Relaxed structures: PdAuSn8

In PdAuSn8, every Sn atom was replaced by In, Sb or Pb. Each began in the structure of PdAuSn8, and the atoms and the lattice relaxed within its symmetry.

PdAuIn8 (C222), relaxed in PBE (VASP):
{"group": "C222", "cell": {"a": 6.489, "b": 11.973, "c": 6.515}, "sites": [["Au", "2c", 0, 0.5, 0.5], ["In", "8l", 0.1664, 0.131, 0.6793], ["In", "8l", 0.1784, 0.3714, 0.1684], ["Pd", "2a", 0, 0, 0]]}

PdAuPb8 (C222), relaxed in PBE (VASP):
{"group": "C222", "cell": {"a": 6.883, "b": 12.37, "c": 6.919}, "sites": [["Au", "2c", 0, 0.5, 0.5], ["Pb", "8l", 0.1611, 0.1245, 0.6785], ["Pb", "8l", 0.1727, 0.3777, 0.1665], ["Pd", "2a", 0, 0, 0]]}

PdAuPb8 (C222), held on the lattice of PdAuSn8, relaxed in PBE (VASP):
{"group": "C222", "cell": {"a": 6.635, "b": 11.795, "c": 6.551}, "sites": [["Au", "2c", 0, 0.5, 0.5], ["Pb", "8l", 0.1591, 0.1297, 0.6762], ["Pb", "8l", 0.17, 0.3727, 0.1665], ["Pd", "2a", 0, 0, 0]]}
